Relaxed structures: VCr4Ir5

The amount of Co in VCr4Ir5 was varied, by putting it in place of one Ir atom (site 3 of 3) in cells of 20 and 10 atoms. In each cell the atoms and the lattice relaxed.

VCr4Ir5 (P4/mmm), relaxed in PBEsol (VASP):
{"group": "P4/mmm", "cell": {"a": 2.656, "c": 18.259}, "sites": [["Cr", "2g", 0, 0, 0.2013], ["Cr", "2g", 0, 0, 0.4005], ["Ir", "1d", 0.5, 0.5, 0.5], ["Ir", "2h", 0.5, 0.5, 0.1048], ["Ir", "2h", 0.5, 0.5, 0.3022], ["V", "1a", 0, 0, 0]]}

Co substituting for Ir (site 3 of 3) in VCr4Ir5 (P4/mmm), 10% Co, relaxed in r2SCAN (VASP):
20
Lattice="-2.6537 2.6537 0 -2.6537 -2.6537 0 2.6537 0 18.2447" pbc="T T T"
V -2.654 0 0.033
V 0 0 0.033
Ir -1.327 1.327 1.949
Ir -1.327 -1.327 1.992
Cr -2.654 0 3.74
Cr 0 0 3.74
Co -1.327 -1.327 5.52
Ir -1.327 1.327 5.504
Cr -2.654 0 7.241
Cr 0 0 7.241
Ir -1.327 -1.327 9.048
Ir -1.327 1.327 9.089
Cr -2.654 0 10.905
Cr 0 0 10.905
Ir -1.327 -1.327 12.714
Ir -1.327 1.327 12.718
Cr -2.654 0 14.572
Cr 0 0 14.572
Ir -1.327 -1.327 16.342
Ir -1.327 1.327 16.344

Co substituting for Ir (site 3 of 3) in VCr4Ir5 (P4/mmm), 10% Co, relaxed in PBEsol (VASP):
20
Lattice="-2.6399 2.6399 0 -2.6399 -2.6399 0 2.6399 0 18.2001" pbc="T T T"
V -2.64 0 0.033
V 0 0 0.033
Ir -1.32 1.32 1.94
Ir -1.32 -1.32 1.977
Cr -2.64 0 3.73
Cr 0 0 3.73
Co -1.32 -1.32 5.506
Ir -1.32 1.32 5.49
Cr -2.64 0 7.222
Cr 0 0 7.222
Ir -1.32 -1.32 9.03
Ir -1.32 1.32 9.063
Cr -2.64 0 10.878
Cr 0 0 10.878
Ir -1.32 -1.32 12.686
Ir -1.32 1.32 12.688
Cr -2.64 0 14.537
Cr 0 0 14.537
Ir -1.32 -1.32 16.31
Ir -1.32 1.32 16.311

Co substituting for Ir (site 3 of 3) in VCr4Ir5 (P4/mmm), 20% Co, relaxed in r2SCAN (VASP):
10
Lattice="2.6444 0 0 0 2.6444 0 0 0 18.0775" pbc="T T T"
V 0 0 0.078
Ir 1.322 1.322 2.015
Cr 0 0 3.792
Co 1.322 1.322 5.461
Cr 0 0 7.092
Ir 1.322 1.322 8.926
Cr 0 0 10.758
Ir 1.322 1.322 12.575
Cr 0 0 14.435
Ir 1.322 1.322 16.215

Co substituting for Ir (site 3 of 3) in VCr4Ir5 (P4/mmm), 20% Co, relaxed in PBEsol (VASP):
10
Lattice="2.6297 0 0 0 2.6297 0 0 0 18.0471" pbc="T T T"
V 0 0 0.079
Ir 1.315 1.315 2.007
Cr 0 0 3.787
Co 1.315 1.315 5.451
Cr 0 0 7.076
Ir 1.315 1.315 8.91
Cr 0 0 10.739
Ir 1.315 1.315 12.556
Cr 0 0 14.412
Ir 1.315 1.315 16.195
